Relaxed structures: Y3PdAl3Si2

The outermost plane of Y on both faces of a (10-10) film of Y3PdAl3Si2 was replaced by La, Gd or Lu. The film has 18 atoms in its cell. They relaxed, at the in-plane lattice that an earlier step gave it.

A (10-10) film of Y3PdAl3Si2, about 12 Å thick (on the ordered crystal's own axes), relaxed in PBEsol:
18
Lattice="6.8342 0 0 0 4.2104 0 0 0 23.8654" pbc="T T F"
Y 4.833 0 6.549
Si 6.743 2.105 6.989
Al 2.585 2.105 7.536
Y 0.577 0 8.906
Pd 3.448 0 9.036
Al 5.066 2.105 8.957
Al 2.615 2.105 10.362
Si 0.012 2.105 10.94
Y 4.876 0 11.47
Y 1.459 0 12.396
Si 3.429 2.105 12.925
Al 6.032 2.105 13.503
Pd 0.031 0 14.829
Al 1.648 2.105 14.909
Y 3.994 0 14.959
Al 6.002 2.105 16.33
Si 3.326 2.105 16.877
Y 1.416 0 17.317

A (10-10) film of Y3PdAl3Si2, about 12 Å thick (on the ordered crystal's own axes), relaxed in r2SCAN:
18
Lattice="6.8342 0 0 0 4.2104 0 0 0 23.8654" pbc="T T F"
Y 4.815 0 6.469
Si 6.747 2.105 6.927
Al 2.587 2.105 7.487
Y 0.575 0 8.86
Al 5.059 2.105 8.909
Pd 3.454 0 9.011
Al 2.621 2.105 10.33
Si 0.017 2.105 10.922
Y 4.878 0 11.469
Y 1.461 0 12.397
Si 3.434 2.105 12.943
Al 6.038 2.105 13.536
Pd 0.037 0 14.854
Y 3.992 0 15.005
Al 1.642 2.105 14.956
Al 6.004 2.105 16.378
Si 3.33 2.105 16.938
Y 1.398 0 17.396

A (10-10) film of Y3PdAl3Si2, about 12 Å thick (on the ordered crystal's own axes), with La for the outermost Y, relaxed in PBEsol:
18
Lattice="6.8342 0 0 0 4.2104 0 0 0 23.7678" pbc="T T F"
La 4.801 0 6.292
Si 6.801 2.105 6.946
Al 2.563 2.105 7.522
Y 0.579 0 8.877
Al 5.061 2.105 8.875
Pd 3.459 0 8.969
Al 2.615 2.105 10.32
Si 0.008 2.105 10.89
Y 4.867 0 11.409
Y 1.45 0 12.359
Si 3.425 2.105 12.878
Al 6.032 2.105 13.448
Pd 0.042 0 14.799
Y 3.996 0 14.891
Al 1.644 2.105 14.893
Al 5.98 2.105 16.245
Si 3.384 2.105 16.822
La 1.384 0 17.476

A (10-10) film of Y3PdAl3Si2, about 12 Å thick (on the ordered crystal's own axes), with La for the outermost Y, relaxed in r2SCAN:
18
Lattice="6.8342 0 0 0 4.2104 0 0 0 23.7678" pbc="T T F"
La 4.784 0 6.198
Si 6.808 2.105 6.883
Al 2.564 2.105 7.48
Y 0.575 0 8.831
Al 5.052 2.105 8.827
Pd 3.465 0 8.945
Al 2.621 2.105 10.288
Si 0.015 2.105 10.873
Y 4.871 0 11.408
Y 1.454 0 12.36
Si 3.432 2.105 12.895
Al 6.038 2.105 13.48
Pd 0.048 0 14.823
Y 3.992 0 14.937
Al 1.635 2.105 14.941
Al 5.981 2.105 16.288
Si 3.39 2.105 16.885
La 1.367 0 17.57

A (10-10) film of Y3PdAl3Si2, about 12 Å thick (on the ordered crystal's own axes), with Gd for the outermost Y, spin-polarized, relaxed in PBEsol:
18
Lattice="6.8342 0 0 0 4.2104 0 0 0 23.7678" pbc="T T F"
Gd 4.831 0 6.451
Si 6.757 2.105 6.942
Al 2.575 2.105 7.495
Y 0.575 0 8.864
Al 5.065 2.105 8.897
Pd 3.453 0 8.974
Al 2.613 2.105 10.313
Si 0.011 2.105 10.893
Y 4.872 0 11.413
Y 1.455 0 12.354
Si 3.428 2.105 12.874
Al 6.03 2.105 13.455
Pd 0.036 0 14.793
Y 3.992 0 14.904
Al 1.648 2.105 14.87
Al 5.992 2.105 16.273
Si 3.34 2.105 16.826
Gd 1.414 0 17.316

A (10-10) film of Y3PdAl3Si2, about 12 Å thick (on the ordered crystal's own axes), with Gd for the outermost Y, spin-polarized, relaxed in r2SCAN:
18
Lattice="6.8342 0 0 0 4.2104 0 0 0 23.7678" pbc="T T F"
Gd 4.816 0 6.379
Si 6.759 2.105 6.883
Al 2.579 2.105 7.452
Y 0.575 0 8.818
Al 5.059 2.105 8.851
Pd 3.458 0 8.952
Al 2.619 2.105 10.282
Si 0.016 2.105 10.875
Y 4.874 0 11.412
Y 1.457 0 12.356
Si 3.433 2.105 12.893
Al 6.036 2.105 13.486
Pd 0.041 0 14.816
Y 3.992 0 14.95
Al 1.641 2.105 14.917
Al 5.996 2.105 16.316
Si 3.342 2.105 16.885
Gd 1.399 0 17.389

A (10-10) film of Y3PdAl3Si2, about 12 Å thick (on the ordered crystal's own axes), with Lu for the outermost Y, relaxed in PBEsol:
18
Lattice="6.8342 0 0 0 4.2104 0 0 0 23.7678" pbc="T T F"
Lu 4.848 0 6.581
Si 6.712 2.105 6.934
Al 2.593 2.105 7.475
Y 0.573 0 8.851
Al 5.07 2.105 8.926
Pd 3.451 0 8.984
Al 2.613 2.105 10.308
Si 0.015 2.105 10.894
Y 4.879 0 11.424
Y 1.462 0 12.344
Si 3.432 2.105 12.874
Al 6.03 2.105 13.46
Pd 0.034 0 14.784
Al 1.653 2.105 14.842
Y 3.99 0 14.917
Al 6.01 2.105 16.293
Si 3.295 2.105 16.834
Lu 1.43 0 17.186

A (10-10) film of Y3PdAl3Si2, about 12 Å thick (on the ordered crystal's own axes), with Lu for the outermost Y, relaxed in r2SCAN:
18
Lattice="6.8342 0 0 0 4.2104 0 0 0 23.7678" pbc="T T F"
Lu 4.829 0 6.514
Si 6.712 2.105 6.872
Al 2.6 2.105 7.424
Y 0.573 0 8.804
Al 5.064 2.105 8.878
Pd 3.457 0 8.962
Al 2.619 2.105 10.275
Si 0.019 2.105 10.874
Y 4.881 0 11.424
Y 1.464 0 12.344
Si 3.436 2.105 12.894
Al 6.036 2.105 13.493
Pd 0.04 0 14.806
Al 1.646 2.105 14.89
Y 3.99 0 14.964
Al 6.017 2.105 16.343
Si 3.295 2.105 16.896
Lu 1.412 0 17.254
